Relaxed structures: Rb3K3Au2O2

A uniaxial stress strained Rb3K3Au2O2 along [110]. Positive strain is tensile. The atoms and the rest of the lattice relaxed, so that the only stress is the imposed one.

Rb3K3Au2O2 (P-4m2), -2.4% uniaxial strain along [110], relaxed in PBE (VASP):
{"group": "C222", "cell": {"a": 7.564, "b": 7.83, "c": 10.964}, "sites": [["Au", "2a", 0, 0, 0], ["Au", "2d", 0, 0, 0.5], ["K", "2c", 0, 0.5, 0.5], ["K", "4k", 0.25, 0.25, 0.2589], ["O", "4j", 0, 0.5, 0.258], ["Rb", "2b", 0, 0.5, 0], ["Rb", "4k", 0.25, 0.25, 0.747]]}

Rb3K3Au2O2 (P-4m2), -1.2% uniaxial strain along [110], relaxed in PBE (VASP):
{"group": "C222", "cell": {"a": 7.657, "b": 7.79, "c": 10.948}, "sites": [["Au", "2a", 0, 0, 0], ["Au", "2d", 0, 0, 0.5], ["K", "2c", 0, 0.5, 0.5], ["K", "4k", 0.25, 0.25, 0.2587], ["O", "4j", 0, 0.5, 0.2579], ["Rb", "2b", 0, 0.5, 0], ["Rb", "4k", 0.25, 0.25, 0.7467]]}

Rb3K3Au2O2 (P-4m2), +1.2% uniaxial strain along [110], relaxed in PBE (VASP):
{"group": "C222", "cell": {"a": 7.713, "b": 7.843, "c": 10.915}, "sites": [["Au", "2a", 0, 0, 0], ["Au", "2d", 0, 0, 0.5], ["K", "2c", 0, 0.5, 0.5], ["K", "4k", 0.25, 0.25, 0.7416], ["O", "4j", 0, 0.5, 0.2578], ["Rb", "2b", 0, 0.5, 0], ["Rb", "4k", 0.25, 0.25, 0.2538]]}

Rb3K3Au2O2 (P-4m2), +2.4% uniaxial strain along [110], relaxed in PBE (VASP):
{"group": "C222", "cell": {"a": 7.677, "b": 7.936, "c": 10.899}, "sites": [["Au", "2a", 0, 0, 0], ["Au", "2d", 0, 0, 0.5], ["K", "2c", 0, 0.5, 0.5], ["K", "4k", 0.25, 0.25, 0.7418], ["O", "4j", 0, 0.5, 0.2578], ["Rb", "2b", 0, 0.5, 0], ["Rb", "4k", 0.25, 0.25, 0.254]]}

Rb3K3Au2O2 (P-4m2), +2.4% uniaxial strain along [110], other dimensions held, relaxed in PBE (VASP):
{"group": "C222", "cell": {"a": 7.75, "b": 7.936, "c": 10.931}, "sites": [["Au", "2a", 0, 0, 0], ["Au", "2d", 0, 0, 0.5], ["K", "2c", 0, 0.5, 0.5], ["K", "4k", 0.25, 0.25, 0.7417], ["O", "4j", 0, 0.5, 0.2578], ["Rb", "2b", 0, 0.5, 0], ["Rb", "4k", 0.25, 0.25, 0.2543]]}
